Crystal record: Cs2CdZn2O4 (C2/m)

This crystal was built from Rb2CdZn2O4 (C2/m) by replacing Rb by Cs.

HSE06: hybrid DFT (our DFT code), gave the structure
r2SCAN: meta-GGA DFT (our DFT code), relaxed for itself
MACE-MPA-0+D3(BJ): machine-learned potential, relaxed for itself

Computing times, on virtual CPUs of a shared AMD EPYC server
Method | k-points | One run
HSE06 (our DFT code) | 7×4×7 | 52 s on 4 CPUs
r2SCAN (our DFT code) | 7×4×7 | 66 s on 1 CPU
mTASK (VASP) | 7×4×7 | not given
DD-RSH-CAM (our DFT code) | 4×2×4 | 69 s on 1 CPU
MACE-MPA-0+D3(BJ) | n/a | under 1 s on 1 CPU
One run is the wall time to compute the 9-atom cell from scratch, at fixed geometry with those k-points, plus any analysis of its bands, orbitals and charges, which differs between methods. One run of DD-RSH-CAM (our DFT code) leaves out the run for its permittivity.

A machine-learned potential finds that this structure, once disturbed, distorts and gains at least 10 meV per atom.

Property | Method and value
Band gap (eV) | HSE06 gives 2.71, r2SCAN gives 1.93
Formation energy (eV/atom) | HSE06 gives −1.252, r2SCAN gives −1.423, MACE-MPA-0+D3(BJ) gives −1.414
Volume per atom (Å³) | HSE06 gives 17.78, r2SCAN gives 17.45, MACE-MPA-0+D3(BJ) gives 17.62
Bulk modulus (GPa) | MACE-MPA-0+D3(BJ) gives 47
Harmonic-mean electron mass (m_e) | r2SCAN gives 0.348

In HSE06 the gap is indirect. The hybrid DD-RSH-CAM in our DFT code disagrees on the band gap, giving 4.04 eV.

At 0 K, HSE06 finds no imaginary vibration at the zone centre, though PBEsol in our DFT code finds almost no stiffness against one strain.

{"space_group": "C2/m (No. 12)", "abc_angstrom": [14.411, 3.466, 6.648], "angles": [90, 105.49, 90], "sites": [["O", "4i", 0.2146, 0, 0.1496], ["O", "4i", 0.4562, 0, 0.1784], ["Zn", "4i", 0.675, 0, 0.0019], ["Cs", "4i", 0.1288, 0, 0.5352], ["Cd", "2a", 0, 0, 0]]}